Relaxed structures: CaMgGa2

Films of CaMgGa2 with (110) faces were cut to different thicknesses. Each has the bulk's composition, and bare surfaces. The in-plane lattice was held at the bulk's, and all atoms relaxed.

CaMgGa2 (Fm-3m), relaxed in PBEsol (GPAW):
{"group": "Fm-3m", "cell": {"a": 6.93}, "sites": [["Ca", "4a", 0, 0, 0], ["Ga", "8c", 0.25, 0.25, 0.25], ["Mg", "4b", 0, 0, 0.5]]}

CaMgGa2 (Fm-3m), relaxed in MS2 (GPAW):
{"group": "Fm-3m", "cell": {"a": 6.971}, "sites": [["Ca", "4a", 0, 0, 0], ["Ga", "8c", 0.25, 0.25, 0.25], ["Mg", "4b", 0, 0, 0.5]]}

The (110) surface of CaMgGa2 (Fm-3m), 4.9 Å film, relaxed in r2SCAN (VASP):
8
Lattice="4.9261 0 0 0 6.9665 0 0 0 15.4454" pbc="T T F"
Ca 2.463 3.483 5.97
Ga 0 1.32 6.562
Ga 0 5.647 6.562
Mg 2.463 0 7.049
Mg 0 3.483 8.397
Ga 2.463 2.164 8.884
Ga 2.463 4.803 8.884
Ca 0 0 9.476

The (110) surface of CaMgGa2 (Fm-3m), 4.9 Å film, relaxed in PBEsol (GPAW):
8
Lattice="4.9004 0 0 0 6.9301 0 0 0 15.4454" pbc="T T F"
Ca 2.45 3.465 5.992
Ga 0 1.38 6.655
Ga 0 5.55 6.655
Mg 2.45 0 6.896
Mg 0 3.465 8.549
Ga 2.45 2.085 8.79
Ga 2.45 4.845 8.79
Ca 0 0 9.454

The (110) surface of CaMgGa2 (Fm-3m), 4.9 Å film, relaxed in MS2 (GPAW):
8
Lattice="4.929 0 0 0 6.9707 0 0 0 15.4454" pbc="T T F"
Ca 2.465 3.485 5.96
Ga 0 1.368 6.648
Ga 0 5.602 6.648
Mg 2.465 0 6.921
Mg 0 3.485 8.524
Ga 2.465 2.117 8.797
Ga 2.465 4.854 8.797
Ca 0 0 9.486

The (110) surface of CaMgGa2 (Fm-3m), 7.3 Å film, relaxed in r2SCAN (VASP):
12
Lattice="4.9261 0 0 0 6.9665 0 0 0 17.8908" pbc="T T F"
Ga 0 1.395 6.232
Ca 2.463 3.483 6.176
Ga 0 5.571 6.232
Mg 2.463 0 6.724
Ca 0 0 8.945
Ga 2.463 1.95 8.945
Mg 0 3.483 8.945
Ga 2.463 5.016 8.945
Mg 2.463 0 11.167
Ga 0 1.395 11.659
Ca 2.463 3.483 11.715
Ga 0 5.571 11.659

The (110) surface of CaMgGa2 (Fm-3m), 7.3 Å film, relaxed in PBEsol (GPAW):
12
Lattice="4.9004 0 0 0 6.9301 0 0 0 17.8908" pbc="T T F"
Ca 2.45 3.465 6.207
Ga 0 1.531 6.337
Ga 0 5.399 6.337
Mg 2.45 0 6.709
Ca 0 0 8.945
Ga 2.45 1.921 8.945
Mg 0 3.465 8.945
Ga 2.45 5.009 8.945
Mg 2.45 0 11.182
Ga 0 1.531 11.554
Ga 0 5.399 11.554
Ca 2.45 3.465 11.683

The (110) surface of CaMgGa2 (Fm-3m), 9.8 Å film, relaxed in r2SCAN (VASP):
16
Lattice="4.9261 0 0 0 6.9665 0 0 0 20.3362" pbc="T T F"
Ca 2.463 3.483 5.831
Ga 0 1.379 6.335
Ga 0 5.588 6.335
Mg 2.463 0 6.543
Ga 2.463 1.944 8.549
Mg 0 3.483 8.482
Ga 2.463 5.023 8.549
Ca 0 0 9.205
Ca 2.463 3.483 11.131
Ga 0 1.54 11.787
Ga 0 5.427 11.787
Mg 2.463 0 11.854
Mg 0 3.483 13.793
Ga 2.463 2.104 14.001
Ga 2.463 4.862 14.001
Ca 0 0 14.505

The (110) surface of CaMgGa2 (Fm-3m), 9.8 Å film, relaxed in PBEsol (GPAW):
16
Lattice="4.9004 0 0 0 6.9301 0 0 0 20.3362" pbc="T T F"
Ca 2.45 3.465 6.041
Ga 0 1.458 6.449
Ga 0 5.472 6.449
Mg 2.45 0 6.481
Ga 2.45 1.816 8.651
Mg 0 3.465 8.738
Ga 2.45 5.114 8.651
Ca 0 0 9.214
Ca 2.45 3.465 11.122
Mg 2.45 0 11.598
Ga 0 1.649 11.685
Ga 0 5.281 11.685
Ga 2.45 2.007 13.887
Mg 0 3.465 13.855
Ga 2.45 4.923 13.887
Ca 0 0 14.295

The (110) surface of CaMgGa2 (Fm-3m), 12.2 Å film, relaxed in r2SCAN (VASP):
20
Lattice="4.9261 0 0 0 6.9665 0 0 0 22.7816" pbc="T T F"
Ca 2.463 3.483 6.082
Ga 0 1.43 6.432
Ga 0 5.537 6.432
Mg 2.463 0 6.696
Ga 2.463 1.916 8.787
Mg 0 3.483 8.758
Ga 2.463 5.051 8.787
Ca 0 0 9.171
Mg 2.463 0 11.391
Ga 0 1.947 11.391
Ca 2.463 3.483 11.391
Ga 0 5.019 11.391
Ca 0 0 13.611
Ga 2.463 1.916 13.994
Mg 0 3.483 14.024
Ga 2.463 5.051 13.994
Mg 2.463 0 16.085
Ga 0 1.43 16.35
Ga 0 5.537 16.35
Ca 2.463 3.483 16.699

The (110) surface of CaMgGa2 (Fm-3m), 12.2 Å film, relaxed in PBEsol (GPAW):
20
Lattice="4.9004 0 0 0 6.9301 0 0 0 22.7816" pbc="T T F"
Ca 2.45 3.465 6.141
Ga 0 1.472 6.495
Ga 0 5.458 6.495
Mg 2.45 0 6.664
Ga 2.45 1.875 8.808
Mg 0 3.465 8.797
Ga 2.45 5.055 8.808
Ca 0 0 9.178
Mg 2.45 0 11.391
Ga 0 1.919 11.391
Ca 2.45 3.465 11.391
Ga 0 5.011 11.391
Ca 0 0 13.604
Ga 2.45 1.875 13.974
Mg 0 3.465 13.985
Ga 2.45 5.055 13.974
Mg 2.45 0 16.117
Ga 0 1.472 16.286
Ga 0 5.458 16.286
Ca 2.45 3.465 16.64
